Relaxed structures: Ca2RhPd3Ge4

The amount of Li in Ca2RhPd3Ge4 was varied, by putting it in place of one Pd atom (5-fold site) in cells of 40 and 20 atoms. In each cell the atoms and the lattice relaxed.

Ca2RhPd3Ge4 (P-4m2), relaxed in PBEsol (our DFT code) (doubtful: the k-mesh, or the interpolation on it, may be too coarse):
{"group": "P-4m2", "cell": {"a": 4.108, "c": 10.679}, "sites": [["Ca", "2g", 0, 0.5, 0.2505], ["Ge", "1c", 0.5, 0.5, 0.5], ["Ge", "1d", 0, 0, 0.5], ["Ge", "2g", 0, 0.5, 0.8696], ["Pd", "1b", 0.5, 0.5, 0], ["Pd", "2g", 0, 0.5, 0.6392], ["Rh", "1a", 0, 0, 0]]}

Ca2RhPd3Ge4 (P-4m2), relaxed in LDA (GPAW):
{"group": "P-4m2", "cell": {"a": 4.076, "c": 10.546}, "sites": [["Ca", "2g", 0, 0.5, 0.2511], ["Ge", "1c", 0.5, 0.5, 0.5], ["Ge", "1d", 0, 0, 0.5], ["Ge", "2g", 0, 0.5, 0.8692], ["Pd", "1b", 0.5, 0.5, 0], ["Pd", "2g", 0, 0.5, 0.6387], ["Rh", "1a", 0, 0, 0]]}

Ca2RhPd3Ge4 (P-4m2), relaxed in vdW-DF3-opt1 (Quantum ESPRESSO) (doubtful: the k-mesh, or the interpolation on it, may be too coarse):
{"group": "P-4m2", "cell": {"a": 4.114, "c": 10.72}, "sites": [["Ca", "2g", 0, 0.5, 0.2503], ["Ge", "1c", 0.5, 0.5, 0.5], ["Ge", "1d", 0, 0, 0.5], ["Ge", "2g", 0, 0.5, 0.8696], ["Pd", "1b", 0.5, 0.5, 0], ["Pd", "2g", 0, 0.5, 0.6406], ["Rh", "1a", 0, 0, 0]]}

Ca2RhPd3Ge4 (P-4m2), relaxed in HSE06 (our DFT code) (doubtful: the k-mesh, or the interpolation on it, may be too coarse):
{"group": "P-4m2", "cell": {"a": 4.124, "c": 10.79}, "sites": [["Ca", "2g", 0, 0.5, 0.2509], ["Ge", "1c", 0.5, 0.5, 0.5], ["Ge", "1d", 0, 0, 0.5], ["Ge", "2g", 0, 0.5, 0.8718], ["Pd", "1b", 0.5, 0.5, 0], ["Pd", "2g", 0, 0.5, 0.6409], ["Rh", "1a", 0, 0, 0]]}

Ca2RhPd3Ge4 (P-4m2), relaxed in optB88-vdW (CP2K) (doubtful: the k-mesh, or the interpolation on it, may be too coarse):
{"group": "P-4m2", "cell": {"a": 4.191, "c": 10.916}, "sites": [["Ca", "2g", 0, 0.5, 0.2501], ["Ge", "1c", 0.5, 0.5, 0.5], ["Ge", "1d", 0, 0, 0.5], ["Ge", "2g", 0, 0.5, 0.8705], ["Pd", "1b", 0.5, 0.5, 0], ["Pd", "2g", 0, 0.5, 0.6423], ["Rh", "1a", 0, 0, 0]]}

Li substituting for Pd (5-fold site) in Ca2RhPd3Ge4 (P-4m2), 8.33% Li, relaxed in r2SCAN (our DFT code):
40
Lattice="0 8.2852 0 -8.2874 0 0 4.1437 4.1426 10.6977" pbc="T T T"
Rh -4.144 0.011 0.007
Rh -4.144 4.131 0.007
Pd -6.226 6.214 0.006
Pd -2.062 6.214 0.006
Ge -6.215 4.141 1.378
Ge -2.072 4.141 1.378
Ge -6.215 8.287 1.378
Ge -2.072 8.287 1.378
Ca -4.144 2.071 2.723
Ca 0 2.071 2.689
Ca -4.144 6.214 2.688
Ca 0 6.214 2.721
Pd -6.22 4.139 3.845
Pd -2.067 4.139 3.845
Pd -6.22 8.288 3.845
Pd -2.067 8.288 3.845
Ge -4.144 4.136 5.322
Ge -6.222 6.214 5.325
Ge -2.066 6.214 5.325
Ge -4.144 8.292 5.322
Ge 0 4.098 5.376
Ge 0 8.33 5.376
Ge -2.028 10.356 5.375
Ge 2.028 10.356 5.375
Pd -4.144 6.214 6.826
Pd 0 6.214 6.838
Pd -4.144 10.356 6.837
Li 0 10.356 6.877
Ca -2.098 4.164 7.995
Ca 2.098 4.164 7.995
Ca -2.098 8.264 7.995
Ca 2.098 8.264 7.995
Ge -4.144 6.214 9.312
Ge 0 6.214 9.306
Ge -4.144 10.356 9.309
Ge 0 10.356 9.367
Rh -4.144 4.141 10.693
Pd -2.07 6.214 10.691
Pd 2.07 6.214 10.691
Rh -4.144 8.286 10.693

Li substituting for Pd (5-fold site) in Ca2RhPd3Ge4 (P-4m2), 8.33% Li, relaxed in PBEsol (our DFT code):
40
Lattice="0 8.193 0 -8.1956 0 0 4.0978 4.0965 10.7153" pbc="T T T"
Rh -4.098 0.01 0.006
Rh -4.098 4.086 0.006
Pd -6.155 6.145 0.006
Pd -2.041 6.145 0.006
Ge -6.147 4.094 1.395
Ge -2.049 4.094 1.395
Ge -6.147 8.195 1.395
Ge -2.049 8.195 1.395
Ca -4.098 2.048 2.713
Ca 0 2.048 2.682
Ca -4.098 6.145 2.68
Ca 0 6.145 2.712
Pd -6.153 4.091 3.845
Pd -2.043 4.091 3.845
Pd -6.153 8.198 3.845
Pd -2.043 8.198 3.845
Ge -4.098 4.091 5.331
Ge -6.152 6.145 5.333
Ge -2.044 6.145 5.333
Ge -4.098 8.198 5.331
Ge 0 4.048 5.387
Ge 0 8.242 5.387
Ge -2.001 10.241 5.387
Ge 2.001 10.241 5.387
Pd -4.098 6.145 6.847
Pd 0 6.145 6.853
Pd -4.098 10.241 6.853
Li 0 10.241 6.899
Ca -2.073 4.117 8.022
Ca 2.073 4.117 8.022
Ca -2.073 8.173 8.022
Ca 2.073 8.173 8.022
Ge -4.098 6.145 9.313
Ge 0 6.145 9.306
Ge -4.098 10.241 9.309
Ge 0 10.241 9.359
Rh -4.098 4.094 10.71
Pd -2.048 6.145 10.707
Pd 2.048 6.145 10.707
Rh -4.098 8.195 10.71

Li substituting for Pd (5-fold site) in Ca2RhPd3Ge4 (P-4m2), 8.33% Li, relaxed in vdW-DF3-opt1 (Quantum ESPRESSO):
40
Lattice="0 8.2106 0 -8.2131 0 0 4.1066 4.1053 10.7355" pbc="T T T"
Rh -4.107 0.007 0.002
Rh -4.107 4.099 0.002
Pd -6.164 6.158 0.002
Pd -2.049 6.158 0.002
Ge -6.157 4.105 1.394
Ge -2.056 4.105 1.394
Ge -6.157 8.21 1.394
Ge -2.056 8.21 1.394
Ca -4.107 2.053 2.719
Ca 0 2.053 2.685
Ca -4.107 6.158 2.685
Ca 0 6.158 2.718
Pd -6.168 4.097 3.842
Pd -2.045 4.097 3.842
Pd -6.168 8.218 3.842
Pd -2.045 8.218 3.842
Ge -4.107 4.097 5.339
Ge -6.168 6.158 5.342
Ge -2.045 6.158 5.342
Ge -4.107 8.219 5.339
Ge 0 4.048 5.406
Ge 0 8.268 5.406
Ge -1.998 10.263 5.407
Ge 1.998 10.263 5.407
Pd -4.107 6.158 6.868
Pd 0 6.158 6.877
Pd -4.107 10.263 6.879
Li 0 10.263 6.912
Ca -2.08 4.128 8.041
Ca 2.08 4.128 8.041
Ca -2.08 8.188 8.041
Ca 2.08 8.188 8.041
Ge -4.107 6.158 9.333
Ge 0 6.158 9.327
Ge -4.107 10.263 9.332
Ge 0 10.263 9.356
Rh -4.107 4.103 10.731
Pd -2.052 6.158 10.728
Pd 2.052 6.158 10.728
Rh -4.107 8.212 10.731

Li substituting for Pd (5-fold site) in Ca2RhPd3Ge4 (P-4m2), 8.33% Li, relaxed in HSE06 (our DFT code):
40
Lattice="0 8.2535 0 -8.2549 0 0 4.1274 4.1267 10.7712" pbc="T T T"
Rh -4.127 0.009 0.008
Rh -4.127 4.118 0.008
Pd -6.197 6.19 0.008
Pd -2.058 6.19 0.008
Ge -6.189 4.126 1.374
Ge -2.066 4.126 1.374
Ge -6.189 8.254 1.374
Ge -2.066 8.254 1.374
Ca -4.127 2.063 2.738
Ca 0 2.063 2.72
Ca -4.127 6.19 2.712
Ca 0 6.19 2.737
Pd -6.196 4.123 3.846
Pd -2.059 4.123 3.846
Pd -6.196 8.257 3.846
Pd -2.059 8.257 3.846
Ge -4.127 4.118 5.359
Ge 0 4.093 5.409
Ge -6.199 6.19 5.362
Ge -2.055 6.19 5.362
Ge -4.127 8.263 5.359
Ge 0 8.287 5.409
Ge -2.032 10.317 5.407
Ge 2.032 10.317 5.407
Pd -4.127 6.19 6.896
Pd 0 6.19 6.922
Pd -4.127 10.317 6.923
Li 0 10.317 6.925
Ca -2.087 4.146 8.047
Ca 2.087 4.146 8.047
Ca -2.087 8.234 8.047
Ca 2.087 8.234 8.047
Ge -4.127 6.19 9.388
Ge 0 6.19 9.39
Ge -4.127 10.317 9.395
Ge 0 10.317 9.436
Rh -4.127 4.126 10.768
Pd -2.065 6.19 10.766
Pd 2.065 6.19 10.766
Rh -4.127 8.254 10.768

Li substituting for Pd (5-fold site) in Ca2RhPd3Ge4 (P-4m2), 8.33% Li, relaxed in optB88-vdW (CP2K):
40
Lattice="0 8.363 0 -8.361 0 0 4.1805 4.1815 10.9506" pbc="T T T"
Rh -4.181 0.005 0
Rh -4.181 4.177 0
Ge -6.267 4.184 1.413
Ge -2.094 4.184 1.413
Ge -6.267 8.361 1.413
Ge -2.094 8.361 1.413
Ca 0 2.091 2.746
Ca -4.181 6.272 2.733
Ca -4.181 2.091 2.769
Ca 0 6.272 2.767
Pd -6.276 4.179 3.898
Pd -2.085 4.179 3.898
Pd -6.276 8.365 3.898
Pd -2.085 8.365 3.898
Ge -4.181 4.168 5.449
Ge -4.181 8.376 5.449
Ge 0 4.134 5.512
Ge -2.077 6.272 5.451
Ge 2.077 6.272 5.451
Ge 0 8.411 5.512
Ge -2.044 10.454 5.509
Ge 2.044 10.454 5.509
Pd -4.181 6.272 7.026
Pd 0 6.272 7.043
Pd -4.181 10.454 7.043
Li 0 10.454 7.043
Ca -2.127 4.213 8.214
Ca 2.127 4.213 8.214
Ca -2.127 8.332 8.214
Ca 2.127 8.332 8.214
Ge -4.181 6.272 9.531
Ge 0 6.272 9.527
Ge -4.181 10.454 9.531
Ge 0 10.454 9.532
Rh -4.181 4.18 10.946
Pd -2.089 6.272 10.946
Pd 2.089 6.272 10.946
Rh -4.181 8.364 10.946
Pd -2.09 10.454 10.948
Pd 2.09 10.454 10.948

Li substituting for Pd (5-fold site) in Ca2RhPd3Ge4 (P-4m2), 16.7% Li, relaxed in r2SCAN (our DFT code) (doubtful):
20
Lattice="-4.1544 4.1582 0 -4.1544 -4.1582 0 4.1544 0 10.6301" pbc="T T T"
Ge -6.232 0 1.361
Ge -2.077 0 1.361
Ca -4.154 -2.079 2.68
Ca -4.154 2.079 2.717
Pd -6.232 0 3.818
Pd -2.077 0 3.818
Ge -2.141 -2.079 5.321
Ge -4.154 -0.066 5.325
Ge 0 0.066 5.325
Ge -2.014 2.079 5.321
Pd 0 -2.079 6.761
Li 0 2.079 6.829
Ca -2.077 0 7.93
Ca 2.077 0 7.93
Ge 0 -2.079 9.241
Ge 0 2.079 9.309
Rh 0 -4.147 10.627
Pd -2.067 -2.079 10.629
Pd 2.067 -2.079 10.629
Rh 0 -0.011 10.627

Li substituting for Pd (5-fold site) in Ca2RhPd3Ge4 (P-4m2), 16.7% Li, relaxed in PBEsol (our DFT code) (doubtful: the k-mesh, or the interpolation on it, may be too coarse):
20
Lattice="-4.1087 4.1119 0 -4.1087 -4.1119 0 4.1087 0 10.6487" pbc="T T T"
Ge -6.163 0 1.38
Ge -2.054 0 1.38
Ca -4.109 -2.056 2.679
Ca -4.109 2.056 2.707
Pd -6.163 0 3.819
Pd -2.054 0 3.819
Ge -2.112 -2.056 5.331
Ge -4.109 -0.06 5.335
Ge 0 0.06 5.335
Ge -1.997 2.056 5.331
Pd 0 -2.056 6.786
Li 0 2.056 6.842
Ca -2.054 0 7.957
Ca 2.054 0 7.957
Ge 0 -2.056 9.244
Ge 0 2.056 9.3
Rh 0 -4.102 10.646
Pd -2.046 -2.056 10.647
Pd 2.046 -2.056 10.647
Rh 0 -0.009 10.646

Li substituting for Pd (5-fold site) in Ca2RhPd3Ge4 (P-4m2), 16.7% Li, relaxed in LDA (GPAW):
20
Lattice="-4.0679 4.0698 0 -4.0679 -4.0698 0 4.0679 0 10.5481" pbc="T T T"
Ge -6.102 0 1.374
Ge -2.034 0 1.374
Ca -4.068 -2.035 2.655
Ca -4.068 2.035 2.687
Pd -6.102 0 3.788
Pd -2.034 0 3.788
Ge -2.092 -2.035 5.283
Ge -4.068 -0.061 5.286
Ge 0 0.061 5.286
Ge -1.975 2.035 5.283
Pd 0 -2.035 6.714
Li 0 2.035 6.779
Ca -2.034 0 7.876
Ca 2.034 0 7.876
Ge 0 -2.035 9.147
Ge 0 2.035 9.203
Rh 0 -4.06 10.545
Pd -2.026 -2.035 10.545
Pd 2.026 -2.035 10.545
Rh 0 -0.01 10.545

Li substituting for Pd (5-fold site) in Ca2RhPd3Ge4 (P-4m2), 16.7% Li, relaxed in vdW-DF3-opt1 (Quantum ESPRESSO) (doubtful: the k-mesh, or the interpolation on it, may be too coarse):
20
Lattice="-4.1183 4.1215 0 -4.1183 -4.1215 0 4.1183 0 10.6535" pbc="T T T"
Ge -6.178 0 1.378
Ge -2.059 0 1.378
Ca -4.118 -2.061 2.679
Ca -4.118 2.061 2.717
Pd -6.178 0 3.813
Pd -2.059 0 3.813
Ge -2.124 -2.061 5.345
Ge -4.118 -0.067 5.347
Ge 0 0.067 5.347
Ge -1.994 2.061 5.345
Pd 0 -2.061 6.797
Li 0 2.061 6.842
Ca -2.059 0 7.964
Ca 2.059 0 7.964
Ge 0 -2.061 9.249
Ge 0 2.061 9.279
Rh 0 -4.116 10.646
Pd -2.055 -2.061 10.647
Pd 2.055 -2.061 10.647
Rh 0 -0.005 10.646

Li substituting for Pd (5-fold site) in Ca2RhPd3Ge4 (P-4m2), 16.7% Li, relaxed in HSE06 (our DFT code) (doubtful: the k-mesh, or the interpolation on it, may be too coarse):
20
Lattice="-4.1411 4.1467 0 -4.1411 -4.1467 0 4.1411 0 10.6967" pbc="T T T"
Pd -6.202 -2.073 0.002
Pd -2.081 -2.073 0.002
Ge -6.212 0 1.356
Ge -2.071 0 1.356
Ca -4.141 -2.073 2.707
Ca -4.141 2.073 2.738
Pd -6.212 0 3.817
Pd -2.071 0 3.817
Ge -2.136 -2.073 5.351
Ge -4.141 -0.068 5.356
Ge 0 0.068 5.356
Ge -2.005 2.073 5.351
Pd 0 -2.073 6.835
Li 0 2.073 6.888
Ca -2.071 0 7.972
Ca 2.071 0 7.972
Ge 0 -2.073 9.316
Ge 0 2.073 9.384
Rh 0 -4.136 10.695
Rh 0 -0.011 10.695

Li substituting for Pd (5-fold site) in Ca2RhPd3Ge4 (P-4m2), 16.7% Li, relaxed in optB88-vdW (CP2K) (doubtful: the k-mesh, or the interpolation on it, may be too coarse):
20
Lattice="-4.1951 4.1991 0 -4.1951 -4.1991 0 4.1951 0 10.863" pbc="T T T"
Ge -6.293 0 1.395
Ge -2.098 0 1.395
Ca -4.195 -2.1 2.735
Ca -4.195 2.1 2.768
Pd -6.293 0 3.866
Pd -2.098 0 3.866
Ge -2.142 -2.1 5.445
Ge -4.195 -0.047 5.447
Ge 0 0.047 5.447
Ge -2.053 2.1 5.445
Pd 0 -2.1 6.974
Li 0 2.1 6.958
Ca -2.098 0 8.143
Ca 2.098 0 8.143
Ge 0 -2.1 9.454
Ge 0 2.1 9.452
Pd -2.099 -2.1 10.856
Rh -4.195 0.001 10.856
Rh 0 -0.001 10.856
Pd -2.096 2.1 10.856
